MgZn2Ge3As6 (C2)

MgZn2Ge3As6 was built from ZnGeAs2 (P-4m2) by replacing 33.3% of the Zn by Cd in an ordered pattern, then replacing Cd by Mg.

We optimised the atoms and lattice with plane-wave r2SCAN, keeping the symmetry. For comparison we relaxed it with PBEsol, the machine-learned potential SevenNet-0 and the hybrid HSEsol.

Computing times, on virtual CPUs of a shared AMD EPYC server
Method | k-points | One run
r2SCAN | 6×6×4 | 2.8 min on 1 CPU
PBEsol | 6×6×4 | 1.7 min on 1 CPU
r2SCAN+SOC | 6×6×4 | 1.7 min on 4 CPUs
HSE06 | 6×6×4 | 97 s on 8 CPUs
HSEsol | 6×6×4 | 92 s on 8 CPUs
SevenNet-0 | n/a | under 1 s on 1 CPU
One run is the wall time to compute the 12-atom cell from scratch, at fixed geometry with those k-points, plus any analysis of its bands, orbitals and charges, which differs between methods.

HSEsol is HSE06's screened hybrid on PBEsol in place of PBE. The density of states is a broadened average over interpolated bands, and can be 20% or more from the value at the Fermi level itself.

The crystal is monoclinic (C2). Its primitive cell in fractional coordinates:
a, b, c = 5.661, 7.048, 8.104 Å; α, β, γ = 71.99°, 90°, 113.68°
Mg 0.9985 0 0
Zn 0.3331 0.6657 0.3357
Zn 0.6673 0.3343 0.6643
Ge 0.0031 0 0.5
Ge 0.3314 0.6647 0.8294
Ge 0.6666 0.3353 0.1706
As 0.2578 0.9975 0.256
As 0.5845 0.6622 0.5796
As 0.9081 0.3411 0.9137
As 0.9223 0.3378 0.4204
As 0.2604 0.0025 0.744
As 0.567 0.6589 0.0863

Property | r2SCAN | PBEsol | SevenNet-0 | HSEsol
Formation energy (eV/atom) | −0.230 | −0.119 | −0.202 | n/a
Volume per atom (Å³) | 23.23 | 23.10 | 24.24 | 22.73
Bulk modulus (GPa) | n/a | 64 | 56 | n/a
Density of states within 0.4 eV of E_F (states/eV per atom) | 0.08 | 0.13 | n/a | n/a
Shear modulus (GPa) | n/a | 31 | 16 | n/a
Debye temperature from elasticity (K) | n/a | 291 | 216 | n/a
Highest phonon at Γ (cm⁻¹) | 331 | 326 | 273 | n/a

It has no band gap in r2SCAN, and the states at the Fermi level are mainly As p.

At 0 K, r2SCAN finds no imaginary vibration at the zone centre.